Relaxed structures: Ag4Al3

In Ag4Al3, a fraction x of the Ag atoms was replaced by Cu. Every composition used one cell of 7 atoms with 4 of these sites, and the atoms and the lattice relaxed.

Ag4Al3 (R3), relaxed in r2SCAN (our DFT code):
{"group": "R3", "cell": {"a": 7.594, "c": 6.896}, "sites": [["Ag", "3a", 0, 0, 0.0023], ["Ag", "9b", 0.1471, 0.4249, 0.0284], ["Al", "9b", 0.0507, 0.809, 0.685]]}

Ag4Al3 (R3), relaxed in PBEsol (our DFT code):
{"group": "R3", "cell": {"a": 7.562, "c": 6.833}, "sites": [["Ag", "3a", 0, 0, 0.0022], ["Ag", "9b", 0.1494, 0.4254, 0.0287], ["Al", "9b", 0.0566, 0.8117, 0.6847]]}

Ag4Al3 (R3), relaxed in SOGGA (VASP):
{"group": "R3", "cell": {"a": 7.518, "c": 6.826}, "sites": [["Ag", "3a", 0, 0, 0.0041], ["Ag", "9b", 0.148, 0.4258, 0.0278], ["Al", "9b", 0.0552, 0.8111, 0.685]]}

Ag4Al3 (R3), relaxed in r2SCAN+SOC (our DFT code):
{"group": "R3", "cell": {"a": 7.591, "c": 6.894}, "sites": [["Ag", "3a", 0, 0, 0.0022], ["Ag", "9b", 0.1471, 0.4249, 0.0285], ["Al", "9b", 0.0509, 0.8091, 0.6849]]}

Ag4Al3 (R3), relaxed in HSE06 (our DFT code):
{"group": "R3", "cell": {"a": 7.646, "c": 6.929}, "sites": [["Ag", "3a", 0, 0, 0.0026], ["Ag", "9b", 0.1481, 0.4247, 0.0283], ["Al", "9b", 0.0517, 0.8102, 0.6849]]}

Ag4Al3 (R3), relaxed in LDA (CP2K):
{"group": "R3", "cell": {"a": 7.51, "c": 6.767}, "sites": [["Ag", "3a", 0, 0, 0.0008], ["Ag", "9b", 0.1501, 0.4254, 0.0292], ["Al", "9b", 0.0568, 0.8115, 0.6847]]}

CuAg3Al3 (R3), relaxed in PBEsol (our DFT code):
{"group": "R3", "cell": {"a": 7.416, "c": 6.747}, "sites": [["Ag", "9b", 0.1543, 0.4209, 0.027], ["Al", "9b", 0.0646, 0.8179, 0.6901], ["Cu", "3a", 0, 0, 0.9911]]}

CuAg3Al3 (R3), relaxed in SOGGA (VASP):
{"group": "R3", "cell": {"a": 7.381, "c": 6.735}, "sites": [["Ag", "9b", 0.1524, 0.4217, 0.0255], ["Al", "9b", 0.0621, 0.8165, 0.6902], ["Cu", "3a", 0, 0, 0.9953]]}

CuAg3Al3 (R3), relaxed in r2SCAN+SOC (our DFT code):
{"group": "R3", "cell": {"a": 7.435, "c": 6.804}, "sites": [["Ag", "9b", 0.1521, 0.4202, 0.0269], ["Al", "9b", 0.0597, 0.8153, 0.691], ["Cu", "3a", 0, 0, 0.9888]]}

Cu2Ag2Al3 (P1), relaxed in PBEsol (our DFT code):
7
Lattice="3.6242 2.1918 2.1667 -3.644 2.073 2.3124 -0.1121 -4.1779 2.1566" pbc="T T T"
Ag 1.431 0.456 2.295
Ag -0.525 -1.531 2.422
Cu -1.198 1.139 2.48
Al 0.354 1.667 4.548
Al 1.087 -1.076 4.58
Al -1.613 -0.372 4.572
Cu -0.082 0.077 6.591

Cu2Ag2Al3 (P1), relaxed in SOGGA (VASP):
7
Lattice="3.6117 2.1641 2.1716 -3.6269 2.0672 2.2893 -0.0907 -4.1637 2.1655" pbc="T T T"
Ag 1.45 0.425 2.295
Ag -0.523 -1.521 2.41
Cu -1.164 1.145 2.446
Cu -3.676 -2.106 4.439
Al 0.381 1.633 4.545
Al 1.077 -1.098 4.58
Al -1.595 -0.363 4.563

Cu2Ag2Al3 (P1), relaxed in r2SCAN+SOC (our DFT code):
7
Lattice="3.6232 2.1795 2.185 -3.6538 2.0873 2.3236 -0.0943 -4.1842 2.1751" pbc="T T T"
Ag 1.447 0.439 2.311
Ag -0.532 -1.536 2.44
Cu -1.194 1.161 2.492
Al 1.068 -1.103 4.622
Al -1.61 -0.344 4.605
Al 0.376 1.652 4.586
Cu -0.072 0.074 6.631

Cu2Ag2Al3 (P1), relaxed in HSE06 (our DFT code):
7
Lattice="3.6863 2.2617 2.2039 -3.6732 2.0783 2.358 -0.1527 -4.2035 2.1499" pbc="T T T"
Ag 1.457 0.489 2.312
Ag -0.551 -1.546 2.446
Cu -1.205 1.164 2.513
Al 1.066 -1.044 4.624
Al -1.633 -0.323 4.619
Al 0.389 1.709 4.618
Cu -0.102 0.117 6.67

Cu2Ag2Al3 (P1), relaxed in LDA (CP2K):
7
Lattice="3.5907 2.1723 2.1483 -3.6127 2.0581 2.2931 -0.1091 -4.1437 2.138" pbc="T T T"
Ag 1.418 0.456 2.273
Ag -0.52 -1.522 2.406
Cu -1.189 1.129 2.461
Al 1.074 -1.069 4.545
Al -1.597 -0.362 4.531
Al 0.353 1.653 4.511
Cu -0.082 0.074 6.528

Cu3AgAl3 (P1), relaxed in PBEsol (our DFT code):
7
Lattice="3.573 2.0194 2.1254 -3.5895 2.0078 2.1628 -0.0176 -4.1147 2.2275" pbc="T T T"
Cu -0.02 -4.066 2.251
Ag 1.483 0.294 2.307
Cu -1.084 1.045 2.283
Cu -0.469 -1.543 2.423
Al -1.552 -0.478 4.447
Al 1.097 -1.165 4.516
Al 0.42 1.523 4.475

Cu3AgAl3 (P1), relaxed in SOGGA (VASP):
7
Lattice="3.5601 2.014 2.1302 -3.5758 2.0084 2.1607 -0.012 -4.0986 2.2184" pbc="T T T"
Cu -0.015 -4.055 2.259
Ag 1.485 0.288 2.304
Cu -1.07 1.061 2.277
Cu -0.476 -1.526 2.405
Al -1.544 -0.457 4.443
Al 1.089 -1.163 4.51
Al 0.432 1.515 4.474

Cu3AgAl3 (P1), relaxed in r2SCAN+SOC (our DFT code):
7
Lattice="3.5667 2.0231 2.1402 -3.5892 2.0221 2.1778 -0.0115 -4.1205 2.2313" pbc="T T T"
Cu -0.011 -4.072 2.25
Ag 1.486 0.292 2.319
Cu -1.084 1.067 2.296
Cu -0.478 -1.546 2.434
Al 1.082 -1.173 4.539
Al -1.548 -0.45 4.469
Al 0.435 1.525 4.504

Cu4Al3 (R3), relaxed in SOGGA (VASP):
{"group": "R3", "cell": {"a": 6.945, "c": 6.373}, "sites": [["Al", "9b", 0.0658, 0.8152, 0.6855], ["Cu", "3a", 0, 0, 0.0162], ["Cu", "9b", 0.1495, 0.4309, 0.0233]]}

Cu4Al3 (R3), relaxed in r2SCAN+SOC (our DFT code):
{"group": "R3", "cell": {"a": 6.962, "c": 6.4}, "sites": [["Al", "9b", 0.0649, 0.8146, 0.6855], ["Cu", "3a", 0, 0, 0.0143], ["Cu", "9b", 0.1492, 0.4303, 0.0239]]}

Cu4Al3 (R3), relaxed in LDA (CP2K):
{"group": "R3", "cell": {"a": 6.893, "c": 6.318}, "sites": [["Al", "9b", 0.066, 0.8152, 0.6854], ["Cu", "3a", 0, 0, 0.0136], ["Cu", "9b", 0.15, 0.4303, 0.0242]]}
